Relaxed structures: TaWMo4Al2

Films of TaWMo4Al2 with (11-20) faces were cut to different thicknesses. Each has the bulk's composition, and bare surfaces. Indices refer to the conventional cell of the ordered crystal (R-3m). On the cubic axes of the simpler crystal in which Ta and W aren't told apart, (11-20) is of the type {110}. The in-plane lattice was held at the bulk's, and all atoms relaxed.

The (11-20) surface of TaWMo4Al2 (R-3m), 4.4 Å film, relaxed in r2SCAN:
16
Lattice="7.7304 0.0011 0 -2.5696 7.2777 0 0 0 15.2163" pbc="T T F"
Ta -1.285 3.639 6.111
Al 1.459 1.812 6.277
Al 3.702 5.467 6.277
Mo 4.034 2.684 6.48
Mo 1.127 4.595 6.48
W 3.865 0.001 6.916
Mo 6.589 0.956 6.885
Mo -1.428 6.323 6.885
Mo -0.144 2.684 8.331
W 2.58 3.639 8.3
Mo 5.304 4.595 8.331
Mo 2.412 0.956 8.737
Mo 2.749 6.323 8.737
Al 4.986 1.828 8.939
Al 0.174 5.45 8.939
Ta 0 0 9.105

The (11-20) surface of TaWMo4Al2 (R-3m), 4.4 Å film, relaxed in PBEsol:
16
Lattice="7.6865 0 0 -2.5561 7.2395 0 0 0 15.2163" pbc="T T F"
Ta -1.278 3.62 6.122
Al 1.444 1.805 6.264
Al 3.686 5.435 6.264
Mo 4.027 2.663 6.502
Mo 1.104 4.577 6.502
W 3.843 0 6.909
Mo 6.538 0.95 6.882
Mo -1.407 6.289 6.882
Mo -0.129 2.669 8.335
W 2.565 3.62 8.308
Mo 5.26 4.57 8.335
Mo 2.382 0.957 8.714
Mo 2.749 6.283 8.714
Al 4.964 1.815 8.952
Al 0.166 5.424 8.952
Ta 0 0 9.094

The (11-20) surface of TaWMo4Al2 (R-3m), 6.6 Å film, relaxed in r2SCAN:
24
Lattice="7.7304 0.0011 0 -2.5696 7.2777 0 0 0 17.4326" pbc="T T F"
Al 1.223 1.843 6.431
Al 3.937 5.436 6.431
Mo 6.383 0.878 6.48
Mo 3.823 2.691 6.523
Mo 1.338 4.588 6.523
Mo -1.222 6.401 6.48
Ta -1.285 3.639 6.612
W 3.865 0.001 6.66
Ta 0 0 8.716
Mo 2.595 0.932 8.716
Al 5.198 1.825 8.716
Mo 0.039 2.744 8.716
W 2.58 3.639 8.716
Mo 5.122 4.535 8.716
Al -0.037 5.454 8.716
Mo 2.566 6.347 8.716
W 3.865 0.001 10.773
Ta -1.285 3.639 10.821
Mo 3.823 2.691 10.909
Mo 1.338 4.588 10.909
Mo 6.383 0.878 10.952
Al 1.223 1.843 11.001
Al 3.937 5.436 11.001
Mo -1.222 6.401 10.952

The (11-20) surface of TaWMo4Al2 (R-3m), 6.6 Å film, relaxed in PBEsol:
24
Lattice="7.6865 0 0 -2.5561 7.2395 0 0 0 17.4326" pbc="T T F"
Al 1.228 1.826 6.401
Al 3.902 5.413 6.401
Mo 6.347 0.886 6.509
Mo 3.814 2.679 6.548
Mo 1.316 4.56 6.548
Mo -1.217 6.354 6.509
Ta -1.278 3.62 6.61
W 3.843 0 6.669
Ta 0 0 8.716
Mo 2.569 0.933 8.716
Al 5.168 1.816 8.716
Mo 0.051 2.718 8.716
W 2.565 3.62 8.716
Mo 5.08 4.521 8.716
Al -0.038 5.423 8.716
Mo 2.562 6.306 8.716
W 3.843 0 10.764
Ta -1.278 3.62 10.823
Mo 6.347 0.886 10.924
Mo 3.814 2.679 10.884
Mo 1.316 4.56 10.884
Mo -1.217 6.354 10.924
Al 1.228 1.826 11.031
Al 3.902 5.413 11.031

The (11-20) surface of TaWMo4Al2 (R-3m), 8.9 Å film, relaxed in r2SCAN:
32
Lattice="7.7304 0.0011 0 -2.5696 7.2777 0 0 0 19.6489" pbc="T T F"
Al 1.239 1.809 6.365
Al 3.921 5.47 6.365
Mo 6.376 0.912 6.509
Ta -1.285 3.639 6.538
Mo -1.215 6.367 6.509
W 3.865 0.001 6.613
Mo 3.83 2.711 6.605
Mo 1.331 4.568 6.605
Ta 0 0 8.707
Mo 2.611 0.923 8.663
Mo 0.036 2.749 8.656
Mo 5.125 4.53 8.656
Mo 2.549 6.355 8.663
Al 5.206 1.823 8.774
W 2.58 3.639 8.756
Al -0.045 5.456 8.774
W 3.865 0.001 10.893
Al 1.24 1.817 10.874
Ta -1.285 3.639 10.942
Al 3.921 5.461 10.874
Mo 6.409 0.891 10.993
Mo 3.834 2.717 10.986
Mo 1.326 4.562 10.986
Mo -1.249 6.388 10.993
Mo 2.616 0.929 13.044
W 2.58 3.639 13.036
Mo 2.545 6.35 13.044
Ta 0 0 13.111
Mo 0.07 2.728 13.14
Mo 5.091 4.551 13.14
Al 5.206 1.831 13.284
Al -0.045 5.448 13.284

The (11-20) surface of TaWMo4Al2 (R-3m), 8.9 Å film, relaxed in PBEsol:
32
Lattice="7.6865 0 0 -2.5561 7.2395 0 0 0 19.6489" pbc="T T F"
Al 1.235 1.797 6.338
Al 3.896 5.443 6.338
Ta -1.278 3.62 6.542
W 3.843 0 6.602
Mo 6.33 0.913 6.553
Mo 3.814 2.694 6.646
Mo 1.316 4.546 6.646
Mo -1.2 6.326 6.553
Mo 0.038 2.731 8.646
Mo 5.092 4.508 8.646
Ta 0 0 8.721
Mo 2.593 0.919 8.651
Mo 2.538 6.321 8.651
Al 5.173 1.813 8.798
W 2.565 3.62 8.779
Al -0.043 5.427 8.798
W 3.843 0 10.87
Al 1.235 1.807 10.851
Ta -1.278 3.62 10.928
Al 3.895 5.433 10.851
Mo 6.37 0.889 11.003
Mo 3.816 2.701 10.998
Mo 1.315 4.539 10.998
Mo -1.24 6.351 11.003
Mo 2.594 0.926 13.003
W 2.565 3.62 13.047
Mo 2.536 6.313 13.003
Ta 0 0 13.107
Mo 0.079 2.707 13.096
Mo 5.052 4.533 13.096
Al 5.174 1.823 13.311
Al -0.043 5.417 13.311

The (11-20) surface of TaWMo4Al2 (R-3m), 11.1 Å film, relaxed in r2SCAN:
40
Lattice="7.7304 0.0011 0 -2.5696 7.2777 0 0 0 21.8652" pbc="T T F"
Al 1.24 1.812 6.414
Al 3.92 5.467 6.414
Mo 6.36 0.916 6.461
Mo -1.2 6.362 6.461
Mo 3.839 2.699 6.558
Ta -1.285 3.639 6.583
Mo 1.322 4.58 6.558
W 3.865 0.001 6.666
Ta 0 0 8.661
Mo 2.604 0.93 8.702
Al 5.206 1.823 8.727
Mo 0.046 2.744 8.683
W 2.58 3.639 8.718
Mo 5.115 4.534 8.683
Al -0.045 5.456 8.727
Mo 2.557 6.349 8.702
W 3.865 0.001 10.933
Mo 6.405 0.893 10.933
Al 1.249 1.819 10.933
Mo 3.844 2.706 10.933
Ta -1.285 3.639 10.933
Mo 1.317 4.573 10.933
Al 3.912 5.46 10.933
Mo -1.244 6.386 10.933
Al 5.206 1.823 13.138
W 2.58 3.639 13.148
Al -0.045 5.456 13.138
Ta 0 0 13.204
Mo 2.604 0.93 13.163
Mo 0.046 2.744 13.182
Mo 5.115 4.534 13.182
Mo 2.557 6.349 13.163
W 3.865 0.001 15.199
Mo 3.839 2.699 15.307
Ta -1.285 3.639 15.282
Mo 1.322 4.58 15.307
Mo 6.36 0.916 15.404
Mo -1.2 6.362 15.404
Al 1.24 1.812 15.451
Al 3.92 5.467 15.451

The (11-20) surface of TaWMo4Al2 (R-3m), 11.1 Å film, relaxed in PBEsol:
40
Lattice="7.6865 0 0 -2.5561 7.2395 0 0 0 21.8652" pbc="T T F"
Al 1.239 1.799 6.384
Al 3.892 5.441 6.384
Mo 6.324 0.918 6.523
Mo -1.194 6.322 6.523
Mo 3.819 2.69 6.615
Ta -1.278 3.62 6.58
Mo 1.311 4.55 6.615
W 3.843 0 6.663
Ta 0 0 8.683
Mo 2.582 0.927 8.7
Mo 0.048 2.723 8.677
W 2.565 3.62 8.743
Mo 5.082 4.516 8.677
Mo 2.548 6.313 8.7
Al 5.173 1.814 8.759
Al -0.042 5.426 8.759
W 3.843 0 10.933
Mo 6.378 0.881 10.933
Al 1.244 1.813 10.933
Mo 3.817 2.695 10.933
Ta -1.278 3.62 10.933
Mo 1.313 4.544 10.933
Al 3.887 5.427 10.933
Mo -1.248 6.358 10.933
Al 5.173 1.814 13.106
W 2.565 3.62 13.122
Al -0.042 5.426 13.106
Ta 0 0 13.182
Mo 2.582 0.927 13.165
Mo 0.048 2.723 13.188
Mo 5.082 4.516 13.188
Mo 2.548 6.313 13.165
W 3.843 0 15.202
Mo 6.324 0.918 15.342
Mo 3.819 2.69 15.25
Ta -1.278 3.62 15.285
Mo 1.311 4.55 15.25
Mo -1.194 6.322 15.342
Al 1.239 1.799 15.482
Al 3.892 5.441 15.482
